Relaxed structures: La2LuAl3O9

Hydrostatic pressure was applied to La2LuAl3O9. The atoms and the lattice relaxed at each pressure.

La2LuAl3O9 (Cmmm), at 1.5 GPa, relaxed in r2SCAN (VASP):
{"group": "Cmmm", "cell": {"a": 5.287, "b": 15.83, "c": 3.733}, "sites": [["Al", "2a", 0, 0, 0], ["Al", "4i", 0, 0.3353, 0], ["La", "4j", 0, 0.165, 0.5], ["Lu", "2c", 0, 0.5, 0.5], ["O", "2d", 0, 0, 0.5], ["O", "4e", 0.25, 0.25, 0], ["O", "4j", 0, 0.3383, 0.5], ["O", "8p", 0.2453, 0.4192, 0]]}

La2LuAl3O9 (Cmmm), at 1.5 GPa, relaxed in PBE (VASP):
{"group": "Cmmm", "cell": {"a": 5.327, "b": 15.955, "c": 3.762}, "sites": [["Al", "2a", 0, 0, 0], ["Al", "4i", 0, 0.3351, 0], ["La", "4j", 0, 0.1649, 0.5], ["Lu", "2c", 0, 0.5, 0.5], ["O", "2d", 0, 0, 0.5], ["O", "4e", 0.25, 0.25, 0], ["O", "4j", 0, 0.3382, 0.5], ["O", "8p", 0.2457, 0.419, 0]]}

La2LuAl3O9 (Cmmm), at 3 GPa, relaxed in r2SCAN (VASP):
{"group": "Cmmm", "cell": {"a": 5.275, "b": 15.796, "c": 3.724}, "sites": [["Al", "2a", 0, 0, 0], ["Al", "4i", 0, 0.3353, 0], ["La", "4j", 0, 0.1651, 0.5], ["Lu", "2c", 0, 0.5, 0.5], ["O", "2d", 0, 0, 0.5], ["O", "4e", 0.25, 0.25, 0], ["O", "4j", 0, 0.3382, 0.5], ["O", "8p", 0.2453, 0.4192, 0]]}

La2LuAl3O9 (Cmmm), at 3 GPa, relaxed in PBE (VASP):
{"group": "Cmmm", "cell": {"a": 5.314, "b": 15.916, "c": 3.753}, "sites": [["Al", "2a", 0, 0, 0], ["Al", "4i", 0, 0.3351, 0], ["La", "4j", 0, 0.1649, 0.5], ["Lu", "2c", 0, 0.5, 0.5], ["O", "2d", 0, 0, 0.5], ["O", "4e", 0.25, 0.25, 0], ["O", "4j", 0, 0.3381, 0.5], ["O", "8p", 0.2456, 0.419, 0]]}

La2LuAl3O9 (Cmmm), at 6 GPa, relaxed in r2SCAN (VASP):
{"group": "Cmmm", "cell": {"a": 5.253, "b": 15.73, "c": 3.708}, "sites": [["Al", "2a", 0, 0, 0], ["Al", "4i", 0, 0.3353, 0], ["La", "4j", 0, 0.165, 0.5], ["Lu", "2c", 0, 0.5, 0.5], ["O", "2d", 0, 0, 0.5], ["O", "4e", 0.25, 0.25, 0], ["O", "4j", 0, 0.3382, 0.5], ["O", "8p", 0.2451, 0.4192, 0]]}

La2LuAl3O9 (Cmmm), at 6 GPa, relaxed in PBE (VASP):
{"group": "Cmmm", "cell": {"a": 5.29, "b": 15.843, "c": 3.735}, "sites": [["Al", "2a", 0, 0, 0], ["Al", "4i", 0, 0.3351, 0], ["La", "4j", 0, 0.165, 0.5], ["Lu", "2c", 0, 0.5, 0.5], ["O", "2d", 0, 0, 0.5], ["O", "4e", 0.25, 0.25, 0], ["O", "4j", 0, 0.338, 0.5], ["O", "8p", 0.2455, 0.4191, 0]]}
